Relaxed structures: Sr3Fe2O5Br2

In Sr3Fe2O5Br2, every Br atom was replaced by Cl or I. Each began in the structure of Sr3Fe2O5Br2, and the atoms and the lattice relaxed within its symmetry.

Sr3Fe2O5Cl2 (I4/mmm), spin-polarized, relaxed in PBE+D3(BJ) (VASP):
{"group": "I4/mmm", "cell": {"a": 3.912, "c": 23.826}, "sites": [["Cl", "4e", 0, 0, 0.2947], ["Fe", "4e", 0, 0, 0.4201], ["O", "2b", 0, 0, 0.5], ["O", "8g", 0, 0.5, 0.0882], ["Sr", "2a", 0, 0, 0], ["Sr", "4e", 0, 0, 0.1562]]}

Sr3Fe2O5Cl2 (I4/mmm), held on the lattice of Sr3Fe2O5Br2, spin-polarized, relaxed in PBE+D3(BJ) (VASP):
{"group": "I4/mmm", "cell": {"a": 3.925, "c": 25.557}, "sites": [["Cl", "4e", 0, 0, 0.3041], ["Fe", "4e", 0, 0, 0.4249], ["O", "2b", 0, 0, 0.5], ["O", "8g", 0, 0.5, 0.0833], ["Sr", "2a", 0, 0, 0], ["Sr", "4e", 0, 0, 0.1473]]}
